Relaxed structures: Na3Fe3NiO8

Biaxial strain was applied to Na3Fe3NiO8 in the (0001) plane. Positive strain is tensile. Indices refer to the conventional cell of the ordered crystal (R-3m). The atoms and the rest of the lattice relaxed, so that the only stress is the imposed one.

Na3Fe3NiO8 (R-3m), +0.8% biaxial strain in the (0001) plane, spin-polarized, relaxed in PBEsol (VASP) (doubtful):
{"group": "R-3m", "cell": {"a": 5.74, "c": 15.819}, "sites": [["Fe", "9e", 0, 0.5, 0], ["Na", "9d", 0, 0.5, 0.5], ["Ni", "3a", 0, 0, 0], ["O", "6c", 0, 0, 0.2694], ["O", "18h", 0.004, 0.502, 0.2721]]}
